Relaxed structures: AlGaP2Se8

The amount of Cl in AlGaP2Se8 was varied, by putting it in place of one Se atom (site 3 of 4) in cells of 24 and 12 atoms. In each cell the atoms and the lattice relaxed.

Cl substituting for Se (site 3 of 4) in AlGaP2Se8 (C2), 6.25% Cl, spin-polarized, relaxed in PBEsol:
24
Lattice="-0.154 -0.1367 -8.3496 -9.0376 -0.0869 -0.1589 4.678 8.1506 4.3898" pbc="T T T"
Se -1.965 0.067 -7.982
Se -4.628 2.076 -6.635
Se 0.152 1.651 -5.878
Al -4.482 0.042 -5.361
Se -2.862 3.792 -4.68
Se -6.556 3.848 -4.495
P -1.691 5.626 -4.302
P -7.611 1.925 -4.21
Se -2.754 7.567 -4.042
Se -6.337 0.147 -3.762
Ga -4.638 3.895 -2.937
Se 0.054 2.202 -2.281
Cl 0.057 6.342 -2.006
Se -4.565 6.084 -1.871
Se -4.351 1.756 -1.8
Se -1.844 3.938 -0.17
Se 2.022 4.123 -0.203
P -2.993 2.052 0
P 3.114 6.024 0.115
Se 2.071 7.962 0.556
Ga 0.125 3.923 1.346
Se -4.531 5.869 1.719
Se -0.041 6.083 2.402
Al 4.533 8.105 2.954

Cl substituting for Se (site 3 of 4) in AlGaP2Se8 (C2), 12.5% Cl, spin-polarized, relaxed in PBEsol:
12
Lattice="-4.9039 0.0108 3.8723 4.7135 1.6362 3.6888 1.564 9.8336 1.5226" pbc="T T T"
Se -0.706 0.603 1.184
Ga 0.313 4.833 1.679
Se 1.348 2.927 2.703
Se -0.091 6.92 2.811
Se 3.148 5.831 3.907
P 2.459 3.776 4.443
P -1.409 6.498 4.553
Cl -0.713 1.001 5.004
Se -1.378 8.47 5.624
Se 1.242 4.013 6.282
Al 0.281 1.835 6.664
Se 1.401 7.427 7.364
